Relaxed structures: Ge2BiSbTe5

In Ge2BiSbTe5, every Bi atom was replaced by Sc, Ga or In. Each began in the structure of Ge2BiSbTe5, and the atoms and the lattice relaxed within its symmetry.

Ge2InSbTe5 (R3m), relaxed in rev-vdW-DF2 (VASP):
{"group": "R3m", "cell": {"a": 4.233, "c": 52.512}, "sites": [["Ge", "3a", 0, 0, 0.0902], ["Ge", "3a", 0, 0, 0.4932], ["In", "3a", 0, 0, 0.3104], ["Sb", "3a", 0, 0, 0.9007], ["Te", "3a", 0, 0, 0.0063], ["Te", "3a", 0, 0, 0.1996], ["Te", "3a", 0, 0, 0.3963], ["Te", "3a", 0, 0, 0.6047], ["Te", "3a", 0, 0, 0.7986]]}

Ge2InSbTe5 (R3m), held on the lattice of Ge2BiSbTe5, relaxed in rev-vdW-DF2 (VASP):
{"group": "R3m", "cell": {"a": 4.26, "c": 53.774}, "sites": [["Ge", "3a", 0, 0, 0.0905], ["Ge", "3a", 0, 0, 0.4935], ["In", "3a", 0, 0, 0.3092], ["Sb", "3a", 0, 0, 0.9007], ["Te", "3a", 0, 0, 0.0043], ["Te", "3a", 0, 0, 0.2007], ["Te", "3a", 0, 0, 0.3973], ["Te", "3a", 0, 0, 0.6041], ["Te", "3a", 0, 0, 0.7997]]}
